Relaxed structures: Sr5Zn2

Films of Sr5Zn2 were cut with (001) or (100) faces. Each has the bulk's composition, and bare surfaces. The in-plane lattice was held at the bulk's, and all atoms relaxed.

Sr5Zn2 (C2/c), relaxed in PBEsol (VASP):
{"group": "C2/c", "cell": {"a": 18.344, "b": 7.402, "c": 8.218, "beta": 97.67}, "sites": [["Sr", "4e", 0, 0.0767, 0.25], ["Sr", "8f", 0.0922, 0.3954, 0.9221], ["Sr", "8f", 0.2171, 0.0868, 0.3093], ["Zn", "8f", 0.1107, 0.2017, 0.5808]]}

The (001) surface of Sr5Zn2 (C2/c), 8.1 Å film, relaxed in r2SCAN (VASP):
14
Lattice="7.5688 0 0 -3.7844 9.4242 0 0 0 19.878" pbc="T T F"
Sr 0.806 7.301 6.582
Zn 5.848 1.197 6.827
Sr 4.5 4.429 7.302
Sr -3.161 8.584 8.045
Sr 0.661 3.112 8.377
Zn 2.386 6.15 9.099
Sr 4.45 0.815 9.543
Sr -0.665 6.352 10.335
Zn 1.398 1.018 10.779
Sr 3.123 4.055 11.501
Sr 3.161 8.008 11.833
Sr -0.716 2.738 12.577
Zn -2.063 5.971 13.051
Sr -0.806 9.29 13.296

The (001) surface of Sr5Zn2 (C2/c), 8.1 Å film, relaxed in PBEsol (VASP):
14
Lattice="7.4014 0 0 -3.7007 9.1721 0 0 0 19.878" pbc="T T F"
Sr 0.77 7.088 6.611
Zn 5.719 1.176 6.827
Sr 4.396 4.315 7.34
Sr -3.086 8.356 8.045
Sr 0.651 3.044 8.398
Zn 2.316 6.006 9.119
Sr 4.385 0.775 9.541
Sr -0.685 6.201 10.337
Zn 1.385 0.969 10.759
Sr 3.05 3.931 11.48
Sr 3.086 7.792 11.833
Sr -0.696 2.661 12.538
Zn -2.019 5.8 13.051
Sr -0.77 9.06 13.267

The (100) surface of Sr5Zn2 (C2/c), 9.1 Å film, relaxed in r2SCAN (VASP):
14
Lattice="7.5688 0 0 0 8.2981 0 0 0 20.8931" pbc="T T F"
Sr 4.397 3.396 6.512
Sr 3.172 7.545 6.512
Zn 2.395 1.658 8.478
Zn 5.174 5.807 8.478
Sr 6.84 0.351 8.601
Sr 0.729 4.5 8.601
Sr 4.407 3.311 10.447
Sr 3.162 7.46 10.447
Sr 0.729 2.121 12.292
Sr 6.84 6.27 12.292
Zn 5.174 0.814 12.415
Zn 2.395 4.963 12.415
Sr 4.397 3.225 14.381
Sr 3.172 7.374 14.381

The (100) surface of Sr5Zn2 (C2/c), 9.1 Å film, relaxed in PBEsol (VASP):
14
Lattice="7.4014 0 0 0 8.2177 0 0 0 20.8931" pbc="T T F"
Sr 4.313 3.361 6.612
Sr 3.089 7.469 6.612
Zn 2.34 1.643 8.562
Zn 5.062 5.752 8.562
Sr 6.655 0.36 8.682
Sr 0.747 4.469 8.682
Sr 4.349 3.279 10.447
Sr 3.052 7.388 10.447
Sr 0.747 2.089 12.211
Sr 6.655 6.197 12.211
Zn 5.062 0.806 12.331
Zn 2.34 4.915 12.331
Sr 4.313 3.197 14.281
Sr 3.089 7.306 14.281
